Relaxed structures: BeZnTe2

In BeZnTe2, every Te atom was replaced by S or Se. Each began in the structure of BeZnTe2, and the atoms and the lattice relaxed within its symmetry.

BeZnTe2 (Pmc21), relaxed in optB88-vdW (VASP):
{"group": "Pmc2_1", "cell": {"a": 4.156, "b": 7.24, "c": 6.884}, "sites": [["Be", "2b", 0.5, 0.3388, 0.5034], ["Te", "2a", 0, 0.1813, 0.6133], ["Te", "2b", 0.5, 0.35, 0.1443], ["Zn", "2a", 0, 0.1703, 0.9995]]}

BeZnTe2 (Pmc21), relaxed in HSEsol (VASP):
{"group": "Pmc2_1", "cell": {"a": 4.097, "b": 7.139, "c": 6.777}, "sites": [["Be", "2b", 0.5, 0.3384, 0.5033], ["Te", "2a", 0, 0.1809, 0.6139], ["Te", "2b", 0.5, 0.3493, 0.1433], ["Zn", "2a", 0, 0.1699, 0.0001]]}

BeZnS2 (Pmc21), relaxed in PBEsol (our DFT code):
{"group": "Pmc2_1", "cell": {"a": 3.577, "b": 6.255, "c": 5.92}, "sites": [["Be", "2b", 0.5, 0.3396, 0.5036], ["S", "2a", 0, 0.1835, 0.6098], ["S", "2b", 0.5, 0.3548, 0.1475], ["Zn", "2a", 0, 0.1716, 0.9997]]}

BeZnS2 (Pmc21), relaxed in optB88-vdW (VASP):
{"group": "Pmc2_1", "cell": {"a": 3.611, "b": 6.329, "c": 5.989}, "sites": [["Be", "2b", 0.5, 0.3405, 0.5035], ["S", "2a", 0, 0.1846, 0.6088], ["S", "2b", 0.5, 0.3563, 0.1488], ["Zn", "2a", 0, 0.1715, 0.9996]]}

BeZnS2 (Pmc21), relaxed in HSEsol (VASP):
{"group": "Pmc2_1", "cell": {"a": 3.575, "b": 6.259, "c": 5.916}, "sites": [["Be", "2b", 0.5, 0.3399, 0.5035], ["S", "2a", 0, 0.1838, 0.6093], ["S", "2b", 0.5, 0.3554, 0.1477], ["Zn", "2a", 0, 0.1717, 0]]}
